PtAgCuZn (Pmm2)

The starting structure is that of AuCu (P4/mmm), with half of the Cu replaced by Ag and Au replaced by equal parts of Pt and Zn in one ordered arrangement.

Our DFT code relaxed the cell in r2SCAN, with our DFT code's soft PAW datasets, plane waves to 500 eV, Gaussian smearing of 0.1 eV. That geometry also served for r2SCAN+D3(BJ)-ATM+SOC (our DFT code). A copy was also relaxed with PBEsol (our DFT code) and the machine-learned potential PET-MAD-S 1.6.

Computing times, on virtual CPUs of a shared Intel Xeon (Granite Rapids) server
Method | k-points | One run
r2SCAN (our DFT code) | 14×10×7 | 1.9 min on 2 CPUs
r2SCAN (VASP) | 14×10×7 | not given
PBEsol (our DFT code) | 14×10×7 | 82 s on 2 CPUs
r2SCAN+D3(BJ)-ATM+SOC (our DFT code) | 14×10×7 | 12 min on 1 CPU
PET-MAD-S 1.6 | n/a | under 1 s on 1 CPU
One run is the wall time to compute the 4-atom cell from scratch, at fixed geometry with those k-points, plus any analysis of its bands, orbitals and charges, which differs between methods.

The Fermi velocity is from interpolated bands, which at times puts it 10 to 20% too low. The density of states is a broadened average over interpolated bands, and can be 20% or more from the value at the Fermi level itself.

The crystal is orthorhombic (Pmm2). Its primitive cell in extended XYZ format, in Å:
4
Lattice="2.7785 0 0 0 -3.835 0 0 0 -5.4241" pbc="T T T"
Cu 1.389 -1.917 -4.054
Zn 0 0 -5.377
Ag 1.389 -1.917 -1.287
Pt 0 0 -2.843

Property | Method and value
Formation energy (eV/atom) | r2SCAN gives −0.135, PBEsol gives −0.121, PET-MAD-S 1.6 gives −0.129
Volume per atom (Å³) | r2SCAN gives 14.45, PBEsol gives 14.16, PET-MAD-S 1.6 gives 14.49
Bulk modulus (GPa) | PBEsol gives 162
Density of states at E_F (states/eV per atom) | r2SCAN gives 0.28, PBEsol gives 0.30, r2SCAN+D3(BJ)-ATM+SOC gives 0.29
Shear modulus (GPa) | PBEsol gives 37
Debye temperature from elasticity (K) | PBEsol gives 239
Highest phonon at Γ (cm⁻¹) | PBEsol gives 203, PET-MAD-S 1.6 gives 199
Mean Fermi velocity (10⁵ m/s) | r2SCAN gives 9.2, PBEsol gives 8.5, r2SCAN+D3(BJ)-ATM+SOC gives 8.4

It has no band gap in r2SCAN.

At 0 K, PBEsol finds no imaginary vibration at the zone centre, though PET-MAD-S 1.6 finds almost no stiffness against one strain.